Relaxed structures: Ba2HfZrO6

Hydrostatic pressure was applied to Ba2HfZrO6. The atoms and the lattice relaxed at each pressure.

Ba2HfZrO6 (P4/mmm), at 1.5 GPa, relaxed in PBEsol (VASP):
{"group": "P4/mmm", "cell": {"a": 4.152, "c": 8.306}, "sites": [["Ba", "2h", 0.5, 0.5, 0.2511], ["Hf", "1b", 0, 0, 0.5], ["O", "2e", 0, 0.5, 0.5], ["O", "2f", 0, 0.5, 0], ["O", "2g", 0, 0, 0.2517], ["Zr", "1a", 0, 0, 0]]}

Ba2HfZrO6 (P4/mmm), at 3 GPa, relaxed in PBEsol (VASP):
{"group": "P4/mmm", "cell": {"a": 4.14, "c": 8.282}, "sites": [["Ba", "2h", 0.5, 0.5, 0.251], ["Hf", "1b", 0, 0, 0.5], ["O", "2e", 0, 0.5, 0.5], ["O", "2f", 0, 0.5, 0], ["O", "2g", 0, 0, 0.2517], ["Zr", "1a", 0, 0, 0]]}

Ba2HfZrO6 (P4/mmm), at 4.5 GPa, relaxed in PBEsol (VASP):
{"group": "P4/mmm", "cell": {"a": 4.129, "c": 8.26}, "sites": [["Ba", "2h", 0.5, 0.5, 0.251], ["Hf", "1b", 0, 0, 0.5], ["O", "2e", 0, 0.5, 0.5], ["O", "2f", 0, 0.5, 0], ["O", "2g", 0, 0, 0.2516], ["Zr", "1a", 0, 0, 0]]}

Ba2HfZrO6 (P4/mmm), at 6 GPa, relaxed in PBEsol (VASP):
{"group": "P4/mmm", "cell": {"a": 4.118, "c": 8.238}, "sites": [["Ba", "2h", 0.5, 0.5, 0.2509], ["Hf", "1b", 0, 0, 0.5], ["O", "2e", 0, 0.5, 0.5], ["O", "2f", 0, 0.5, 0], ["O", "2g", 0, 0, 0.2516], ["Zr", "1a", 0, 0, 0]]}
